Relaxed structures: Ga6InAlN8

The amount of C in Ga6InAlN8 was varied, by putting it in place of one N atom (next to 3 Ga and 1 In) in cells of 32 and 16 atoms. In each cell the atoms and the lattice relaxed.

C substituting for N (next to 3 Ga and 1 In) in Ga6InAlN8 (P-42m), 6.25% C, relaxed in PBEsol (VASP):
32
Lattice="-4.5454 4.5454 0 -4.5228 -4.5228 0.0064 4.5278 -0.0177 9.1674" pbc="T T T"
Al -4.52 -4.52 0.012
Ga -2.266 -2.266 0.013
N -3.447 -1.095 1.068
N -5.641 1.098 1.068
N -1.106 1.125 1.064
N -3.42 3.44 1.064
Ga -4.534 -2.248 2.216
Ga -6.793 0.012 2.216
Ga -2.267 0.01 2.192
Ga -4.535 2.279 2.192
N -3.314 -3.314 3.338
N -5.737 -1.192 3.337
C -1.226 -1.226 3.318
N -3.327 1.218 3.323
In -4.528 0.018 4.585
In -0.013 -0.013 4.608
Ga -2.274 2.272 4.577
Ga -2.254 -2.254 4.655
N 1.219 -1.219 5.846
N -1.219 1.219 5.846
N -1.203 -3.353 5.868
N -3.353 -1.203 5.868
Ga 0.007 -2.278 6.959
Ga -2.278 0.007 6.959
Ga 2.266 -0.022 6.976
Ga -0.022 2.266 6.976
N -1.103 -1.103 8.061
N -3.44 1.105 8.088
N 1.094 1.094 8.082
N -1.122 3.424 8.107
Ga -2.26 -2.26 9.154
Al -0.01 -0.01 9.153

C substituting for N (next to 3 Ga and 1 In) in Ga6InAlN8 (P-42m), 12.5% C, relaxed in PBEsol (VASP):
16
Lattice="4.5271 -0.0491 -0.0077 -0.0491 4.5271 -0.0077 -0.0154 -0.0154 9.2497" pbc="T T T"
Ga 2.242 2.242 -0.009
N 3.414 1.064 1.04
N 1.064 3.414 1.04
Ga 2.273 -0.025 2.211
Ga -0.025 2.273 2.211
N 1.204 1.204 3.333
C 3.256 3.256 3.311
In -0.003 -0.003 4.652
Ga 2.246 2.246 4.693
N 3.296 1.142 5.908
N 1.142 3.296 5.908
Ga 4.485 2.199 7.034
Ga 2.199 4.485 7.034
N 1.075 1.075 8.144
N 3.371 3.371 8.135
Al 4.462 4.462 9.227
